Cd4Ag4Bi3Sb (I4mm)

Cd4Ag4Bi3Sb was modelled from MgAgBi (P4/nmm) by replacing 25% of the Bi by Sb in an ordered pattern, then replacing Mg by Cd.

Method
The geometry is from PBEsol (our DFT code, 420 eV cutoff) under symmetry constraints. Values from the hybrid HSE06 (our DFT code), the machine-learned potential PET-OMAD-S and r2SCAN (our DFT code) follow a separate relaxation.

Computing times, on virtual CPUs of a shared AMD EPYC server
Method | k-points | One run
PBEsol (our DFT code) | 6×6×6 | 96 s on 1 CPU
r2SCAN (our DFT code) | 6×6×6 | 87 s on 1 CPU
rMS-RPBEl (VASP) | 6×6×6 | not given
HISS (our DFT code) | 6×6×6 | 73 s on 16 CPUs
HSE06 (our DFT code) | 6×6×6 | 83 s on 16 CPUs
PET-OMAD-S | n/a | under 1 s on 1 CPU
One run is the wall time to compute the 12-atom cell from scratch, at fixed geometry with those k-points, plus any analysis of its bands, orbitals and charges, which differs between methods.

A machine-learned potential finds that this structure, once disturbed, distorts and gains at least 5 meV per atom. HSE06 tends to make a metal's bands too wide and its moments too large, so a GGA is often nearer to measurement. The density of states is a broadened average over interpolated bands, and can be 20% or more from the value at the Fermi level itself.

Structure
Tetragonal, I4mm (No. 107), with a = 6.402 Å, c = 13.607 Å
Cd 2a (0, 0, 0.8938), 2a (0, 0, 0.3739), 4b (0, 1/2, 0.1175)
Ag 8c (0.258, 0.258, 0.2488)
Sb 2a (0, 0, 0.1099)
Bi 2a (0, 0, 0.5947), 4b (0, 1/2, 0.3987)

Properties
Formation energy (eV/atom): PBEsol gives 0.032, HSE06 gives 0.002, PET-OMAD-S gives 0.030, r2SCAN gives 0.040
Volume per atom (Å³): PBEsol gives 23.24, HSE06 gives 24.27, PET-OMAD-S gives 23.11, r2SCAN gives 24.11
Bulk modulus (GPa): PBEsol gives 65, r2SCAN gives 60
Density of states within 0.4 eV of E_F (states/eV per atom): PBEsol gives 0.34, HSE06 gives 0.28, r2SCAN gives 0.31
Shear modulus (GPa): PBEsol gives 9, r2SCAN gives 10
Debye temperature from elasticity (K): PBEsol gives 117, r2SCAN gives 118
Highest phonon at Γ (cm⁻¹): PBEsol gives 130, PET-OMAD-S gives 130, r2SCAN gives 123

It has no band gap in PBEsol. It has none in HISS or HSE06 either.

Stability
At 0 K, PBEsol finds no imaginary vibration at the zone centre, though PET-OMAD-S finds almost no stiffness against one strain. In PBEsol it is unstable against its elements.